Relaxed structures: CaCePd2As2

A uniaxial stress strained CaCePd2As2 along [001]. Positive strain is tensile. Indices refer to the conventional cell of the ordered crystal (Pmma). On the hexagonal axes of the simpler crystal in which Ca and Ce aren't told apart, [001] is of the type <10-10>. The atoms and the rest of the lattice relaxed, so that the only stress is the imposed one.

CaCePd2As2 (Pmma), -0.8% uniaxial strain along [001], spin-polarized, relaxed in PBEsol (VASP):
{"group": "Pmma", "cell": {"a": 7.646, "b": 4.323, "c": 7.345}, "sites": [["As", "2e", 0.25, 0, 0.333], ["As", "2f", 0.25, 0.5, 0.8349], ["Ca", "2a", 0, 0, 0], ["Ce", "2d", 0, 0.5, 0.5], ["Pd", "2e", 0.25, 0, 0.6668], ["Pd", "2f", 0.25, 0.5, 0.1734]]}

CaCePd2As2 (Pmma), -1.6% uniaxial strain along [001], spin-polarized, relaxed in PBEsol (VASP):
{"group": "Pmma", "cell": {"a": 7.666, "b": 4.341, "c": 7.286}, "sites": [["As", "2e", 0.25, 0, 0.3329], ["As", "2f", 0.25, 0.5, 0.8348], ["Ca", "2a", 0, 0, 0], ["Ce", "2d", 0, 0.5, 0.5], ["Pd", "2e", 0.25, 0, 0.6685], ["Pd", "2f", 0.25, 0.5, 0.1751]]}

CaCePd2As2 (Pmma), -2.4% uniaxial strain along [001], spin-polarized, relaxed in PBEsol (VASP):
{"group": "Pmma", "cell": {"a": 7.689, "b": 4.36, "c": 7.227}, "sites": [["As", "2e", 0.25, 0, 0.3329], ["As", "2f", 0.25, 0.5, 0.8347], ["Ca", "2a", 0, 0, 0], ["Ce", "2d", 0, 0.5, 0.5], ["Pd", "2e", 0.25, 0, 0.6704], ["Pd", "2f", 0.25, 0.5, 0.1766]]}

CaCePd2As2 (Pmma), -2.4% uniaxial strain along [001], other dimensions held, spin-polarized, relaxed in PBEsol (VASP):
{"group": "Pmma", "cell": {"a": 7.629, "b": 4.305, "c": 7.227}, "sites": [["As", "2e", 0.25, 0, 0.3325], ["As", "2f", 0.25, 0.5, 0.8351], ["Ca", "2a", 0, 0, 0], ["Ce", "2d", 0, 0.5, 0.5], ["Pd", "2e", 0.25, 0, 0.6688], ["Pd", "2f", 0.25, 0.5, 0.1744]]}
